Relaxed structures: Ti4In

Superlattices of Ti4In and Hf4In were built with (100) interfaces. Each has n planes of Ti and then n of Hf, and n was varied. Indices refer to the conventional cell of the ordered crystal (Immm). On the tetragonal axes of the simpler crystal in which Ti and In aren't told apart, (100) is of the type {100}. Each stands free: its atoms and lattice relaxed, so the two kinds of layer share one in-plane lattice. The two pure crystals are given unstrained, in the same structure.

Ti4In (Immm), relaxed in PBEsol (VASP):
{"group": "Immm", "cell": {"a": 3.043, "b": 3.878, "c": 14.824}, "sites": [["In", "2a", 0, 0, 0], ["Ti", "4i", 0, 0, 0.2061], ["Ti", "4i", 0, 0, 0.394]]}

Hf2Ti2In (Pmmm), 1 + 1 superlattice, relaxed in PBEsol (VASP):
{"group": "Pmmm", "cell": {"a": 3.172, "b": 4.026, "c": 15.29}, "sites": [["Hf", "2q", 0, 0, 0.1998], ["Hf", "2q", 0, 0, 0.3942], ["In", "1a", 0, 0, 0], ["In", "1h", 0.5, 0.5, 0.5], ["Ti", "2t", 0.5, 0.5, 0.1001], ["Ti", "2t", 0.5, 0.5, 0.2896]]}

Hf2Ti2In (Pmmn), 2 + 2 superlattice, relaxed in PBEsol (VASP):
{"group": "Pmmn", "origin": 2, "cell": {"a": 3.941, "b": 15.331, "c": 6.444}, "sites": [["Hf", "4e", 0.25, 0.0439, 0.3559], ["Hf", "4e", 0.25, 0.6504, 0.3728], ["In", "2a", 0.25, 0.25, 0.3557], ["In", "2a", 0.25, 0.25, 0.8934], ["Ti", "4e", 0.25, 0.0476, 0.8942], ["Ti", "4e", 0.25, 0.6452, 0.8809]]}

Hf4In (Immm), relaxed in PBEsol (VASP):
{"group": "Immm", "cell": {"a": 3.258, "b": 4.26, "c": 15.484}, "sites": [["Hf", "4i", 0, 0, 0.2039], ["Hf", "4i", 0, 0, 0.3993], ["In", "2a", 0, 0, 0]]}
